Relaxed structures: MnCoNi6

In MnCoNi6, every Co atom was replaced by Fe, Pd or Pt. Each began in the structure of MnCoNi6, and the atoms and the lattice relaxed within its symmetry.

MnPdNi6 (P4/mmm), spin-polarized, relaxed in PBEsol (VASP):
{"group": "P4/mmm", "cell": {"a": 3.546, "c": 7.098}, "sites": [["Mn", "1a", 0, 0, 0], ["Ni", "1c", 0.5, 0.5, 0], ["Ni", "1d", 0.5, 0.5, 0.5], ["Ni", "4i", 0, 0.5, 0.2423], ["Pd", "1b", 0, 0, 0.5]]}

MnPtNi6 (P4/mmm), held on the lattice of MnCoNi6, spin-polarized, relaxed in PBEsol (VASP):
{"group": "P4/mmm", "cell": {"a": 3.484, "c": 7.007}, "sites": [["Mn", "1a", 0, 0, 0], ["Ni", "1c", 0.5, 0.5, 0], ["Ni", "1d", 0.5, 0.5, 0.5], ["Ni", "4i", 0, 0.5, 0.2408], ["Pt", "1b", 0, 0, 0.5]]}
